Relaxed structures: MgIrP

The amount of Pt in MgIrP was varied, by putting it in place of one Ir atom in cells of 24 and 12 atoms. In each cell the atoms and the lattice relaxed.

MgIrP (P21/c), relaxed in HSE06:
{"group": "P2_1/c", "cell": {"a": 5.307, "b": 5.161, "c": 7.483, "beta": 116.31}, "sites": [["Ir", "4e", 0.3751, 0.1181, 0.8067], ["Mg", "4e", 0.2115, 0.6099, 0.884], ["P", "4e", 0.2053, 0.1117, 0.0374]]}

MgIrP (P21/c), relaxed in HSE12s:
{"group": "P2_1/c", "cell": {"a": 5.296, "b": 5.15, "c": 7.47, "beta": 116.34}, "sites": [["Ir", "4e", 0.375, 0.1184, 0.8075], ["Mg", "4e", 0.2115, 0.6102, 0.8837], ["P", "4e", 0.2051, 0.1115, 0.0377]]}

Pt substituting for Ir in MgIrP (P21/c), 12.5% Pt, relaxed in r2SCAN:
24
Lattice="5.3285 5.1668 -0.0132 -5.3417 5.1802 -0.0081 -3.3519 -0.0096 6.7597" pbc="T T T"
P 0.961 5.753 0.248
P -4.411 5.752 0.259
Mg -1.527 1.999 0.794
Mg -1.523 7.173 0.801
Ir -2.662 4.567 1.283
Ir 2.692 4.553 1.296
Ir 0.984 1.967 2.069
Ir 0.955 7.135 2.066
Mg -5.487 4.591 2.563
Mg -0.165 4.601 2.58
P -2.653 3.193 3.102
P -2.644 8.367 3.115
P -0.709 2.02 3.587
P -0.71 7.167 3.632
Mg -3.205 5.758 4.172
Mg 2.116 5.764 4.166
Ir -4.303 3.206 4.67
Ir -4.323 8.377 4.657
Pt -6.033 5.779 5.397
Ir -0.725 5.782 5.445
Mg -1.833 3.164 5.958
Mg -1.866 8.293 5.98
P -4.302 4.527 6.532
P 0.992 4.56 6.487

Pt substituting for Ir in MgIrP (P21/c), 12.5% Pt, relaxed in PBEsol:
24
Lattice="5.289 5.1503 0.0042 -5.3037 5.1652 -0.0293 -3.3032 -0.0116 6.728" pbc="T T T"
P -4.377 5.749 0.212
P 0.948 5.746 0.228
Mg -1.514 1.996 0.781
Mg -1.509 7.154 0.781
Ir -2.668 4.569 1.298
Ir 2.652 4.556 1.32
Ir 1.006 1.979 2.044
Ir 0.978 7.131 2.042
Mg -5.438 4.579 2.536
Mg -0.154 4.586 2.575
P -2.619 3.193 3.109
P -2.611 8.349 3.115
P -0.7 2 3.551
P -0.699 7.132 3.593
Mg -3.167 5.736 4.14
Mg 2.119 5.741 4.153
Ir -4.304 8.331 4.644
Ir -4.284 3.177 4.664
Pt -5.934 5.74 5.335
Ir -0.677 5.747 5.406
Mg -1.8 3.147 5.94
Mg -1.826 8.272 5.953
P -4.249 4.501 6.523
P 1.012 4.534 6.49

Pt substituting for Ir in MgIrP (P21/c), 12.5% Pt, relaxed in HSE06:
24
Lattice="5.2969 5.1534 -0.0089 -5.3147 5.1716 -0.0137 -3.3272 -0.009 6.7373" pbc="T T T"
P 0.95 5.733 0.245
P -4.394 5.735 0.254
Mg -1.519 1.999 0.786
Mg -1.519 7.16 0.798
Ir 2.671 4.549 1.295
Ir -2.653 4.562 1.277
Ir 0.983 1.966 2.067
Ir 0.954 7.122 2.061
Mg -5.455 4.586 2.552
Mg -0.161 4.593 2.573
P -2.635 3.181 3.09
P -2.628 8.345 3.103
P -0.708 2.02 3.577
P -0.711 7.156 3.618
Mg -3.187 5.745 4.154
Mg 2.103 5.748 4.153
Ir -4.305 8.358 4.637
Ir -4.282 3.197 4.65
Pt -5.989 5.764 5.377
Ir -0.713 5.766 5.428
Mg -1.817 3.157 5.941
Mg -1.852 8.272 5.961
P -4.268 4.523 6.51
P 0.994 4.554 6.471

Pt substituting for Ir in MgIrP (P21/c), 25% Pt, relaxed in r2SCAN:
12
Lattice="0.0126 -5.176 0.0178 -5.3321 0.0128 0.0078 -1.9757 0.0278 -6.7855" pbc="T T T"
P -6.37 -4.565 -6.485
Mg -3.489 -3.162 -5.943
Ir -4.628 -0.586 -5.485
Ir -6.316 -3.168 -4.684
Mg -2.121 -0.559 -4.206
P -4.6 -1.932 -3.644
P -2.671 -3.133 -3.153
Mg -5.188 -4.535 -2.549
Ir -0.932 -1.947 -2.096
Pt -2.67 -4.553 -1.332
Mg -3.832 -2.026 -0.754
P -0.953 -0.648 -0.226

Pt substituting for Ir in MgIrP (P21/c), 25% Pt, relaxed in PBEsol:
12
Lattice="0.0138 -5.1592 0.0233 -5.2842 0.014 -0.0149 -1.9869 0.0354 -6.7843" pbc="T T T"
P -6.337 -4.524 -6.525
Mg -3.485 -3.142 -5.952
Ir -4.642 -0.558 -5.466
Ir -6.256 -3.133 -4.72
Mg -2.12 -0.552 -4.207
P -4.573 -1.909 -3.631
P -2.671 -3.136 -3.179
Mg -5.144 -4.52 -2.573
Ir -0.967 -1.957 -2.073
Pt -2.611 -4.557 -1.357
Mg -3.79 -2.01 -0.771
P -0.948 -0.66 -0.202

Pt substituting for Ir in MgIrP (P21/c), 25% Pt, relaxed in HSE06:
12
Lattice="0.0148 -5.1701 0.0195 -5.3027 0.0151 -0.0004 -1.9753 0.0309 -6.7634" pbc="T T T"
P -6.349 -4.562 -6.47
Mg -3.475 -3.15 -5.93
Ir -4.617 -0.574 -5.468
Ir -6.283 -3.156 -4.674
Mg -2.116 -0.553 -4.19
P -4.577 -1.933 -3.638
P -2.667 -3.122 -3.144
Mg -5.16 -4.529 -2.553
Ir -0.935 -1.949 -2.09
Pt -2.647 -4.552 -1.329
Mg -3.81 -2.024 -0.754
P -0.942 -0.64 -0.225

Pt substituting for Ir in MgIrP (P21/c), 25% Pt, relaxed in HSE12s:
12
Lattice="0.0145 -5.1621 0.0159 -5.3014 0.0148 0.0028 -1.9707 0.0262 -6.742" pbc="T T T"
P -6.347 -4.564 -6.444
Mg -3.468 -3.149 -5.913
Ir -4.606 -0.58 -5.458
Ir -6.283 -3.158 -4.654
Mg -2.114 -0.554 -4.176
P -4.573 -1.937 -3.63
P -2.664 -3.114 -3.131
Mg -5.158 -4.524 -2.543
Ir -0.928 -1.945 -2.09
Pt -2.654 -4.543 -1.321
Mg -3.812 -2.023 -0.75
P -0.938 -0.636 -0.229
